Trigonal Sn2ZrS5Se from first principles

Sn2ZrS5Se was derived from Hf2ZrS5Se (P3m1; itself made from HfS2 by substitution) by replacing Hf by Sn.

GPAW relaxed the cell in PBE+D3(BJ), with GPAW's PBE PAW data sets, plane waves to 550 eV, Gaussian smearing of 0.1 eV, D3(BJ) dispersion.

Computing times, on virtual CPUs of a shared server
Method | k-points | One run
PBE+D3(BJ) (GPAW) | 11×11×2 | 4.4 min on 2 CPUs
One run is the wall time to compute the 9-atom cell from scratch, at fixed geometry with those k-points, plus any analysis of its bands, orbitals and charges, which differs between methods.

The formation energy's elemental references include the S8 molecule.

{"space_group": "P3m1 (No. 156)", "abc_angstrom": [3.679, 3.679, 17.407], "angles": [90, 90, 120], "sites": [["S", "1c", 0.6667, 0.3333, 0.2543], ["S", "1c", 0.6667, 0.3333, 0.5806], ["S", "1b", 0.3333, 0.6667, 0.4195], ["S", "1c", 0.6667, 0.3333, 0.91], ["S", "1b", 0.3333, 0.6667, 0.7496], ["Se", "1b", 0.3333, 0.6667, 0.0888], ["Zr", "1a", 0, 0, 0.3371], ["Sn", "1a", 0, 0, 0.995], ["Sn", "1a", 0, 0, 0.6651]]}

Zr has 6 S at 2.56 to 2.57 Å.

Band gap (eV): PBE+D3(BJ) gives 0.57
Formation energy (eV/atom): PBE+D3(BJ) gives −0.897
Volume per atom (Å³): PBE+D3(BJ) gives 22.67
Harmonic-mean electron mass (m_e): PBE+D3(BJ) gives 0.622
Harmonic-mean hole mass (m_e): PBE+D3(BJ) gives 0.63

In PBE+D3(BJ) the gap is indirect; the valence edge is mainly Se p; the conduction edge is mainly Zr d and S p.